Relaxed structures: Au5Sn

In Au5Sn, one Au atom in 20 (next to 10 Au and 2 Sn) was replaced by Be, Ca or Y. All runs used one cell of 24 atoms, in which the atoms and the lattice relaxed.

Au5Sn (R32), relaxed in AM05 (SIESTA):
{"group": "R32", "cell": {"a": 5.114, "c": 14.354}, "sites": [["Au", "6c", 0, 0, 0.1695], ["Au", "9d", 0, 0.6726, 0], ["Sn", "3b", 0, 0, 0.5]]}

Be substituting for Au (next to 10 Au and 2 Sn) in Au5Sn (R32), 1 in 20, relaxed in PBEsol (our DFT code):
24
Lattice="-5.1661 -2.9052 4.7455 -5.1661 2.9052 -4.7455 0 -5.788 -4.7326" pbc="T T T"
Au -5.202 -2.889 -7.054
Au -9.462 -4.569 -4.75
Au -4.337 1.082 -4.807
Au -6.819 -5.723 -4.68
Au -4.337 -3.964 -4.671
Au -6.979 -2.85 -4.709
Be -3.67 -1.441 -4.739
Au -2.615 -4.382 -2.43
Sn -0.076 -2.96 -2.409
Au -2.709 -1.456 -2.419
Au -5.202 0.007 -2.424
Sn -2.623 1.453 -2.373
Au -5.178 -5.767 -2.296
Au -7.875 -4.332 -2.313
Sn -5.242 -2.828 -2.324
Au -7.781 -1.406 -2.302
Au -1.653 -0.065 -0.052
Au -6.853 -5.808 -0.001
Au -4.298 -4.347 0.006
Au -6.853 -2.886 0.014
Au -1.812 -2.938 -0.023
Au -4.296 -1.219 0.018
Au -5.178 -2.927 2.309
Sn -2.607 -1.453 2.373

Ca substituting for Au (next to 10 Au and 2 Sn) in Au5Sn (R32), 1 in 20, relaxed in PBEsol (our DFT code):
24
Lattice="-5.1622 -2.9757 4.796 -5.1622 2.9757 -4.796 0 -5.888 -4.7564" pbc="T T T"
Au -5.207 -2.924 -7.173
Au -1.74 -5.801 -4.779
Au -9.445 -4.446 -4.764
Au -6.853 -2.949 -4.796
Ca -4.255 -1.456 -4.776
Au -6.853 0.037 -4.757
Au -4.394 1.546 -4.846
Au -4.394 -4.459 -4.707
Au -7.741 -4.45 -2.445
Au -2.556 -4.37 -2.431
Au -5.207 0.011 -2.379
Sn -2.691 1.488 -2.398
Au -5.152 -5.93 -2.304
Au -7.719 -1.518 -2.325
Au -2.579 -1.438 -2.312
Sn -5.188 -3.036 -2.241
Au -6.84 -5.874 -0.005
Au -4.12 -4.432 0.02
Au -6.84 -2.99 0.045
Au -4.282 -1.442 0.008
Au -6.902 -0.087 0.023
Sn -5.188 -5.828 2.28
Au -5.152 -2.933 2.344
Sn -2.596 -1.488 2.398

Y substituting for Au (next to 10 Au and 2 Sn) in Au5Sn (R32), 1 in 20, relaxed in PBEsol (our DFT code):
24
Lattice="-5.1603 -2.9678 4.7893 -5.1603 2.9678 -4.7893 0 -5.9204 -4.7799" pbc="T T T"
Au -5.193 -2.96 -7.193
Au -1.744 -5.844 -4.803
Au -9.452 -4.472 -4.783
Au -6.843 -2.989 -4.807
Y -4.283 -1.476 -4.785
Au -6.843 0.036 -4.762
Au -4.385 1.529 -4.847
Au -4.385 -4.482 -4.722
Au -7.75 -4.468 -2.45
Au -2.539 -4.409 -2.441
Au -5.193 0.007 -2.377
Sn -2.674 1.484 -2.395
Au -5.16 -5.955 -2.319
Au -7.699 -1.511 -2.339
Au -2.59 -1.453 -2.33
Sn -5.172 -3.074 -2.233
Au -6.858 -5.89 -0.009
Au -4.093 -4.444 0.005
Au -6.858 -2.998 0.018
Au -4.292 -1.448 0.003
Au -6.904 -0.076 0.023
Sn -5.172 -5.815 2.243
Au -5.16 -2.933 2.328
Sn -2.607 -1.484 2.395

Y substituting for Au (next to 10 Au and 2 Sn) in Au5Sn (R32), 1 in 20, relaxed in AM05 (SIESTA):
24
Lattice="-5.1505 -2.9682 4.8183 -5.1505 2.9682 -4.8183 0 -5.9427 -4.8221" pbc="T T T"
Au -5.176 -2.978 -7.238
Au -4.344 1.512 -4.856
Au -1.714 -5.898 -4.837
Au -9.439 -4.495 -4.833
Au -4.344 -4.486 -4.785
Au -6.856 -2.98 -4.832
Y -4.271 -1.487 -4.82
Au -6.856 0.005 -4.809
Au -7.74 -4.478 -2.468
Au -2.553 -4.435 -2.459
Au -5.146 -5.961 -2.371
Au -7.703 -1.508 -2.363
Au -2.59 -1.465 -2.354
Au -5.176 0.003 -2.403
Sn -2.638 1.484 -2.409
Sn -5.167 -3.052 -2.277
Au -6.844 -5.915 -0.023
Au -4.161 -4.455 -0.002
Au -6.844 -2.996 0.019
Au -4.288 -1.448 0.01
Au -6.864 -0.044 0.015
Sn -5.167 -5.859 2.273
Au -5.146 -2.95 2.367
Sn -2.585 -1.484 2.409
